Tetragonal Ba2SrNAs from first principles

This crystal was derived from Ba2SrNBi (P4/mmm) by replacing Bi by As.

The geometry is from r2SCAN (our DFT code, 500 eV cutoff) under symmetry constraints. Values from the hybrid HSE06 (VASP), PBEsol (our DFT code) and the hybrid HISS+SOC (our DFT code) follow a separate relaxation.

Computing times, on virtual CPUs of a shared Intel Xeon server
Method | k-points | One run
r2SCAN (our DFT code) | 5×5×5 | 55 s on 1 CPU
r2SCAN (VASP) | 5×5×5 | not given
PBEsol (our DFT code) | 5×5×5 | 30 s on 1 CPU
r2SCAN+SOC (VASP) | 5×5×5 | not given
HISS+SOC (our DFT code) | 3×3×3 | 2.4 min on 2 CPUs
HSE06 (VASP) | 3×3×3 | not given
One run is the wall time to compute the 5-atom cell from scratch, at fixed geometry with those k-points, plus any analysis of its bands, orbitals and charges, which differs between methods. Semilocal runs correct the energies, forces and stresses of HISS+SOC (our DFT code) and HSE06 (VASP) for a coarse k-mesh, and a single run's time leaves them out.

A machine-learned potential finds that this structure, once disturbed, distorts and gains at least 73 meV per atom. HISS is a doubly range-separated hybrid on PBE, with exact exchange only at middle range. The HSE06 k-mesh is coarse, which can put its gap about 0.1 eV off.

The crystal is tetragonal (P4/mmm). Its primitive cell in extended XYZ format, in Å:
5
Lattice="5.4081 0 0 0 5.4081 0 0 0 5.1306" pbc="T T T"
N 0 0 2.565
Sr 0 0 0
Ba 0 2.704 2.565
Ba 2.704 0 2.565
As 2.704 2.704 0

Ba has 4 As at 3.73 and 2 N at 2.70 Å; Sr has 4 As at 3.82 and 2 N at 2.57 Å.

Property | Method and value
Band gap (eV) | r2SCAN gives 0.00, HSE06 gives 0.39, PBEsol gives 0.00, HISS+SOC gives 0.69
Formation energy (eV/atom) | r2SCAN gives −0.968, HSE06 gives −0.849, PBEsol gives −0.820
Volume per atom (Å³) | r2SCAN gives 30.01, HSE06 gives 29.95, PBEsol gives 29.01, HISS+SOC gives 29.75
Bulk modulus (GPa) | PBEsol gives 45
Harmonic-mean electron mass (m_e) | HSE06 gives 0.179, HISS+SOC gives 0.208
Harmonic-mean hole mass (m_e) | HSE06 gives 0.35, HISS+SOC gives 0.43
Shear modulus (GPa) | PBEsol gives 30
Debye temperature from elasticity (K) | PBEsol gives 259
Highest TO phonon at Γ (cm⁻¹) | r2SCAN gives 159, PBEsol gives 164

It has no band gap in r2SCAN.

At 0 K, r2SCAN finds it unstable, with imaginary vibration at the zone centre (down to 68i cm⁻¹).